Relaxed structures: MgZnO2

Biaxial strain was applied to MgZnO2 in the (001) plane. Positive strain is tensile. Indices refer to the conventional cell of the ordered crystal (Cmmm). On the tetragonal axes of the simpler crystal in which Mg and Zn aren't told apart, (001) is of the type {001}. The atoms and the rest of the lattice relaxed, so that the only stress is the imposed one.

MgZnO2 (Cmmm), relaxed in PBEsol+D3(BJ)+U (VASP):
{"group": "Cmmm", "cell": {"a": 7.543, "b": 7.709, "c": 3.235}, "sites": [["Mg", "4j", 0, 0.1826, 0.5], ["O", "4h", 0.1862, 0, 0.5], ["O", "4i", 0, 0.3171, 0], ["Zn", "4g", 0.1793, 0.5, 0]]}

MgZnO2 (Cmmm), relaxed in WC (SIESTA):
{"group": "Cmmm", "cell": {"a": 7.753, "b": 7.832, "c": 3.297}, "sites": [["Mg", "4j", 0, 0.1837, 0.5], ["O", "4h", 0.1822, 0, 0.5], ["O", "4i", 0, 0.3169, 0], ["Zn", "4g", 0.1811, 0.5, 0]]}

MgZnO2 (Cmmm), -0.5% biaxial strain in the (001) plane, relaxed in r2SCAN (VASP):
{"group": "Cmmm", "cell": {"a": 7.728, "b": 7.741, "c": 3.286}, "sites": [["Mg", "4j", 0, 0.1818, 0.5], ["O", "4h", 0.1822, 0, 0.5], ["O", "4i", 0, 0.3137, 0], ["Zn", "4g", 0.1808, 0.5, 0]]}

MgZnO2 (Cmmm), -0.5% biaxial strain in the (001) plane, relaxed in PBEsol (Quantum ESPRESSO):
{"group": "Cmmm", "cell": {"a": 7.705, "b": 7.754, "c": 3.293}, "sites": [["Mg", "4j", 0, 0.183, 0.5], ["O", "4h", 0.1828, 0, 0.5], ["O", "4i", 0, 0.3148, 0], ["Zn", "4g", 0.1813, 0.5, 0]]}

MgZnO2 (Cmmm), -0.5% biaxial strain in the (001) plane, relaxed in PBEsol+D3(BJ)+U (VASP):
{"group": "Cmmm", "cell": {"a": 7.505, "b": 7.671, "c": 3.252}, "sites": [["Mg", "4j", 0, 0.1832, 0.5], ["O", "4h", 0.187, 0, 0.5], ["O", "4i", 0, 0.3163, 0], ["Zn", "4g", 0.18, 0.5, 0]]}

MgZnO2 (Cmmm), -0.5% biaxial strain in the (001) plane, relaxed in WC (SIESTA):
{"group": "Cmmm", "cell": {"a": 7.716, "b": 7.794, "c": 3.312}, "sites": [["Mg", "4j", 0, 0.1842, 0.5], ["O", "4h", 0.183, 0, 0.5], ["O", "4i", 0, 0.3161, 0], ["Zn", "4g", 0.1816, 0.5, 0]]}

MgZnO2 (Cmmm), +0.5% biaxial strain in the (001) plane, relaxed in r2SCAN (VASP):
{"group": "Cmmm", "cell": {"a": 7.805, "b": 7.819, "c": 3.253}, "sites": [["Mg", "4j", 0, 0.1807, 0.5], ["O", "4h", 0.1806, 0, 0.5], ["O", "4i", 0, 0.3154, 0], ["Zn", "4g", 0.1795, 0.5, 0]]}

MgZnO2 (Cmmm), +0.5% biaxial strain in the (001) plane, relaxed in PBEsol (Quantum ESPRESSO):
{"group": "Cmmm", "cell": {"a": 7.783, "b": 7.832, "c": 3.26}, "sites": [["Mg", "4j", 0, 0.1818, 0.5], ["O", "4h", 0.1812, 0, 0.5], ["O", "4i", 0, 0.3165, 0], ["Zn", "4g", 0.18, 0.5, 0]]}

MgZnO2 (Cmmm), +0.5% biaxial strain in the (001) plane, relaxed in PBEsol+D3(BJ)+U (VASP):
{"group": "Cmmm", "cell": {"a": 7.58, "b": 7.748, "c": 3.219}, "sites": [["Mg", "4j", 0, 0.182, 0.5], ["O", "4h", 0.1854, 0, 0.5], ["O", "4i", 0, 0.3179, 0], ["Zn", "4g", 0.1786, 0.5, 0]]}

MgZnO2 (Cmmm), +0.5% biaxial strain in the (001) plane, relaxed in WC (SIESTA):
{"group": "Cmmm", "cell": {"a": 7.793, "b": 7.873, "c": 3.28}, "sites": [["Mg", "4j", 0, 0.1831, 0.5], ["O", "4h", 0.1813, 0, 0.5], ["O", "4i", 0, 0.3179, 0], ["Zn", "4g", 0.1806, 0.5, 0]]}

MgZnO2 (Cmmm), +1% biaxial strain in the (001) plane, relaxed in r2SCAN (VASP):
{"group": "Cmmm", "cell": {"a": 7.844, "b": 7.858, "c": 3.237}, "sites": [["Mg", "4j", 0, 0.1802, 0.5], ["O", "4h", 0.1798, 0, 0.5], ["O", "4i", 0, 0.3162, 0], ["Zn", "4g", 0.179, 0.5, 0]]}

MgZnO2 (Cmmm), +1% biaxial strain in the (001) plane, relaxed in PBEsol (Quantum ESPRESSO):
{"group": "Cmmm", "cell": {"a": 7.821, "b": 7.871, "c": 3.244}, "sites": [["Mg", "4j", 0, 0.1813, 0.5], ["O", "4h", 0.1805, 0, 0.5], ["O", "4i", 0, 0.3173, 0], ["Zn", "4g", 0.1793, 0.5, 0]]}

MgZnO2 (Cmmm), +1% biaxial strain in the (001) plane, relaxed in PBEsol+D3(BJ)+U (VASP):
{"group": "Cmmm", "cell": {"a": 7.618, "b": 7.787, "c": 3.203}, "sites": [["Mg", "4j", 0, 0.1814, 0.5], ["O", "4h", 0.1846, 0, 0.5], ["O", "4i", 0, 0.3187, 0], ["Zn", "4g", 0.178, 0.5, 0]]}

MgZnO2 (Cmmm), +1% biaxial strain in the (001) plane, relaxed in WC (SIESTA):
{"group": "Cmmm", "cell": {"a": 7.832, "b": 7.912, "c": 3.262}, "sites": [["Mg", "4j", 0, 0.1826, 0.5], ["O", "4h", 0.1805, 0, 0.5], ["O", "4i", 0, 0.3188, 0], ["Zn", "4g", 0.18, 0.5, 0]]}

MgZnO2 (Cmmm), +1% biaxial strain in the (001) plane, other dimensions held, relaxed in r2SCAN (VASP):
{"group": "Cmmm", "cell": {"a": 7.844, "b": 7.858, "c": 3.269}, "sites": [["Mg", "4j", 0, 0.1807, 0.5], ["O", "4h", 0.1806, 0, 0.5], ["O", "4i", 0, 0.3155, 0], ["Zn", "4g", 0.1793, 0.5, 0]]}

MgZnO2 (Cmmm), +1% biaxial strain in the (001) plane, other dimensions held, relaxed in PBEsol (Quantum ESPRESSO):
{"group": "Cmmm", "cell": {"a": 7.821, "b": 7.871, "c": 3.276}, "sites": [["Mg", "4j", 0, 0.1818, 0.5], ["O", "4h", 0.1813, 0, 0.5], ["O", "4i", 0, 0.3167, 0], ["Zn", "4g", 0.1798, 0.5, 0]]}

MgZnO2 (Cmmm), +1% biaxial strain in the (001) plane, other dimensions held, relaxed in PBEsol+D3(BJ)+U (VASP):
{"group": "Cmmm", "cell": {"a": 7.618, "b": 7.787, "c": 3.235}, "sites": [["Mg", "4j", 0, 0.182, 0.5], ["O", "4h", 0.1854, 0, 0.5], ["O", "4i", 0, 0.3181, 0], ["Zn", "4g", 0.1784, 0.5, 0]]}

MgZnO2 (Cmmm), +1% biaxial strain in the (001) plane, other dimensions held, relaxed in WC (SIESTA):
{"group": "Cmmm", "cell": {"a": 7.832, "b": 7.912, "c": 3.296}, "sites": [["Mg", "4j", 0, 0.1833, 0.5], ["O", "4h", 0.1813, 0, 0.5], ["O", "4i", 0, 0.3181, 0], ["Zn", "4g", 0.1806, 0.5, 0]]}
